Relaxed structures: In4SeS3

Biaxial strain was applied to In4SeS3 in the (0001) plane. Positive strain is tensile. Indices refer to the conventional cell of the ordered crystal (P-3m1). The atoms and the rest of the lattice relaxed, so that the only stress is the imposed one.

In4SeS3 (P-3m1), relaxed in r2SCAN+D3(BJ) (VASP):
{"group": "P-3m1", "cell": {"a": 3.908, "c": 32.929}, "sites": [["In", "2d", "1/3", "2/3", 0.0807], ["In", "2d", "1/3", "2/3", 0.1655], ["In", "2d", "1/3", "2/3", 0.5887], ["In", "2d", "1/3", "2/3", 0.6733], ["S", "2d", "1/3", "2/3", 0.292], ["S", "2d", "1/3", "2/3", 0.7998], ["S", "2d", "1/3", "2/3", 0.954], ["Se", "2d", "1/3", "2/3", 0.4517]]}

In4SeS3 (P-3m1), relaxed in PBE+D3(BJ) (VASP):
{"group": "P-3m1", "cell": {"a": 3.917, "c": 32.634}, "sites": [["In", "2d", "1/3", "2/3", 0.0801], ["In", "2d", "1/3", "2/3", 0.1659], ["In", "2d", "1/3", "2/3", 0.5879], ["In", "2d", "1/3", "2/3", 0.6735], ["S", "2d", "1/3", "2/3", 0.2909], ["S", "2d", "1/3", "2/3", 0.7985], ["S", "2d", "1/3", "2/3", 0.9554], ["Se", "2d", "1/3", "2/3", 0.4536]]}

In4SeS3 (P-3m1), -1% biaxial strain in the (0001) plane, relaxed in r2SCAN+D3(BJ) (VASP):
{"group": "P-3m1", "cell": {"a": 3.87, "c": 33.155}, "sites": [["In", "2d", "1/3", "2/3", 0.081], ["In", "2d", "1/3", "2/3", 0.1651], ["In", "2d", "1/3", "2/3", 0.5889], ["In", "2d", "1/3", "2/3", 0.6729], ["S", "2d", "1/3", "2/3", 0.292], ["S", "2d", "1/3", "2/3", 0.7997], ["S", "2d", "1/3", "2/3", 0.9542], ["Se", "2d", "1/3", "2/3", 0.4518]]}

In4SeS3 (P-3m1), -1% biaxial strain in the (0001) plane, relaxed in PBE+D3(BJ) (VASP):
{"group": "P-3m1", "cell": {"a": 3.878, "c": 32.85}, "sites": [["In", "2d", "1/3", "2/3", 0.0805], ["In", "2d", "1/3", "2/3", 0.1656], ["In", "2d", "1/3", "2/3", 0.5881], ["In", "2d", "1/3", "2/3", 0.6731], ["S", "2d", "1/3", "2/3", 0.2909], ["S", "2d", "1/3", "2/3", 0.7983], ["S", "2d", "1/3", "2/3", 0.9555], ["Se", "2d", "1/3", "2/3", 0.4537]]}

In4SeS3 (P-3m1), +1% biaxial strain in the (0001) plane, relaxed in r2SCAN+D3(BJ) (VASP):
{"group": "P-3m1", "cell": {"a": 3.948, "c": 32.678}, "sites": [["In", "2d", "1/3", "2/3", 0.0803], ["In", "2d", "1/3", "2/3", 0.1658], ["In", "2d", "1/3", "2/3", 0.5885], ["In", "2d", "1/3", "2/3", 0.6738], ["S", "2d", "1/3", "2/3", 0.292], ["S", "2d", "1/3", "2/3", 0.8], ["S", "2d", "1/3", "2/3", 0.954], ["Se", "2d", "1/3", "2/3", 0.4515]]}

In4SeS3 (P-3m1), +1% biaxial strain in the (0001) plane, relaxed in PBE+D3(BJ) (VASP):
{"group": "P-3m1", "cell": {"a": 3.956, "c": 32.398}, "sites": [["In", "2d", "1/3", "2/3", 0.0799], ["In", "2d", "1/3", "2/3", 0.1664], ["In", "2d", "1/3", "2/3", 0.5877], ["In", "2d", "1/3", "2/3", 0.674], ["S", "2d", "1/3", "2/3", 0.2909], ["S", "2d", "1/3", "2/3", 0.7985], ["S", "2d", "1/3", "2/3", 0.9552], ["Se", "2d", "1/3", "2/3", 0.4534]]}

In4SeS3 (P-3m1), +2% biaxial strain in the (0001) plane, relaxed in r2SCAN+D3(BJ) (VASP):
{"group": "P-3m1", "cell": {"a": 3.987, "c": 32.422}, "sites": [["In", "2d", "1/3", "2/3", 0.0797], ["In", "2d", "1/3", "2/3", 0.166], ["In", "2d", "1/3", "2/3", 0.5885], ["In", "2d", "1/3", "2/3", 0.6746], ["S", "2d", "1/3", "2/3", 0.2917], ["S", "2d", "1/3", "2/3", 0.8003], ["S", "2d", "1/3", "2/3", 0.954], ["Se", "2d", "1/3", "2/3", 0.4512]]}

In4SeS3 (P-3m1), +2% biaxial strain in the (0001) plane, relaxed in PBE+D3(BJ) (VASP):
{"group": "P-3m1", "cell": {"a": 3.996, "c": 32.14}, "sites": [["In", "2d", "1/3", "2/3", 0.0795], ["In", "2d", "1/3", "2/3", 0.1667], ["In", "2d", "1/3", "2/3", 0.5876], ["In", "2d", "1/3", "2/3", 0.6747], ["S", "2d", "1/3", "2/3", 0.2908], ["S", "2d", "1/3", "2/3", 0.7987], ["S", "2d", "1/3", "2/3", 0.9551], ["Se", "2d", "1/3", "2/3", 0.4532]]}

In4SeS3 (P-3m1), +2% biaxial strain in the (0001) plane, other dimensions held, relaxed in r2SCAN+D3(BJ) (VASP):
{"group": "P-3m1", "cell": {"a": 3.987, "c": 32.917}, "sites": [["In", "2d", "1/3", "2/3", 0.0804], ["In", "2d", "1/3", "2/3", 0.1656], ["In", "2d", "1/3", "2/3", 0.5888], ["In", "2d", "1/3", "2/3", 0.6738], ["S", "2d", "1/3", "2/3", 0.2927], ["S", "2d", "1/3", "2/3", 0.801], ["S", "2d", "1/3", "2/3", 0.953], ["Se", "2d", "1/3", "2/3", 0.4503]]}

In4SeS3 (P-3m1), +2% biaxial strain in the (0001) plane, other dimensions held, relaxed in PBE+D3(BJ) (VASP):
{"group": "P-3m1", "cell": {"a": 3.996, "c": 32.634}, "sites": [["In", "2d", "1/3", "2/3", 0.0799], ["In", "2d", "1/3", "2/3", 0.1661], ["In", "2d", "1/3", "2/3", 0.588], ["In", "2d", "1/3", "2/3", 0.674], ["S", "2d", "1/3", "2/3", 0.2918], ["S", "2d", "1/3", "2/3", 0.7997], ["S", "2d", "1/3", "2/3", 0.9543], ["Se", "2d", "1/3", "2/3", 0.4523]]}
